RbK2LaCl6 (R3)

RbK2LaCl6 was modelled from RbK2LaI6 (R3) by replacing I by Cl.

Our DFT code relaxed the cell in r2SCAN, with our DFT code's soft PAW datasets, plane waves to 500 eV, Gaussian smearing of 0.02 eV. That geometry also served for the hybrid HSE06 (our DFT code). A copy was also relaxed with PBEsol (our DFT code).

Computing times, on virtual CPUs of a shared AMD EPYC server
Method | k-points | One run
r2SCAN (our DFT code) | 4×4×4 | 38 s on 1 CPU
PBEsol (our DFT code) | 4×4×4 | 28 s on 1 CPU
rSCAN (GPAW) | 4×4×4 | not given
MS0 (VASP) | 4×4×4 | not given
M05 (VASP) | 2×2×2 | not given
HSE06 (our DFT code) | 2×2×2 | 39 s on 1 CPU
HSE06+BSE (VASP) | 3×3×3 | not given
One run is the wall time to compute the 10-atom cell from scratch, at fixed geometry with those k-points, plus any analysis of its bands, orbitals and charges, which differs between methods. The time of a method with +BSE in its name includes its semilocal bands and screening, but not the run whose gap it borrows.

Property | r2SCAN | HSE06 | PBEsol
Band gap (eV) | 5.31 | 6.71 | 4.85
Formation energy (eV/atom) | −2.451 | n/a | −2.191
Volume per atom (Å³) | 36.07 | n/a | 35.13
Mean static permittivity | 5.1 | n/a | 5.5
Bulk modulus (GPa) | n/a | n/a | 15
Long-wavelength refractive index | 1.52 | n/a | 1.57

In r2SCAN the gap is direct; the valence edge is mainly Cl p; the conduction edge is mainly La f.

At 0 K, r2SCAN finds no imaginary vibration at the zone centre.

The crystal is trigonal (R3). Its primitive cell in POSCAR format:
RbK2LaCl6
1.0
3.9175 2.2618 6.7844
-3.9175 2.2618 6.7844
0 -4.5235 6.7844
K Rb Cl La
2 1 6 1
Direct
0.7965 0.7965 0.7965
0.2866 0.2866 0.2866
0.0042 0.0042 0.0042
0.2342 0.5989 0.8522
0.5989 0.8522 0.2342
0.8522 0.2342 0.5989
0.411 0.1274 0.6747
0.1274 0.6747 0.411
0.6747 0.411 0.1274
0.4933 0.4933 0.4933

Rb has 6 Cl at 3.21 to 3.35 Å; K has 6 Cl at 3.08 to 3.22 Å; La has 6 Cl at 2.80 to 2.81 Å.